Relaxed structures: HfMoC

In HfMoC, every Mo atom was replaced by Cr or W. Each began in the structure of HfMoC, and the atoms and the lattice relaxed within its symmetry.

HfMoC (P3m1), relaxed in revPBE (GPAW):
{"group": "P3m1", "cell": {"a": 3.152, "c": 5.022}, "sites": [["C", "1a", 0, 0, 0.0133], ["Hf", "1c", "2/3", "1/3", 0.7425], ["Mo", "1b", "1/3", "2/3", 0.2442]]}

HfCrC (P3m1), spin-polarized, relaxed in revPBE (GPAW):
{"group": "P3m1", "cell": {"a": 3.104, "c": 4.798}, "sites": [["C", "1a", 0, 0, 0.0309], ["Cr", "1b", "1/3", "2/3", 0.2303], ["Hf", "1c", "2/3", "1/3", 0.7388]]}

HfWC (P3m1), relaxed in revPBE (GPAW):
{"group": "P3m1", "cell": {"a": 3.137, "c": 5.048}, "sites": [["C", "1a", 0, 0, 0.0123], ["Hf", "1c", "2/3", "1/3", 0.741], ["W", "1b", "1/3", "2/3", 0.2468]]}

HfCrC (P3m1), held on the lattice of HfMoC, spin-polarized, relaxed in PBEsol (VASP):
{"group": "P3m1", "cell": {"a": 3.104, "c": 4.959}, "sites": [["C", "1a", 0, 0, 0.0295], ["Cr", "1b", "1/3", "2/3", 0.222], ["Hf", "1c", "2/3", "1/3", 0.7485]]}

HfCrC (P3m1), held on the lattice of HfMoC, spin-polarized, relaxed in revPBE (GPAW):
{"group": "P3m1", "cell": {"a": 3.152, "c": 5.022}, "sites": [["C", "1a", 0, 0, 0.0303], ["Cr", "1b", "1/3", "2/3", 0.22], ["Hf", "1c", "2/3", "1/3", 0.7496]]}
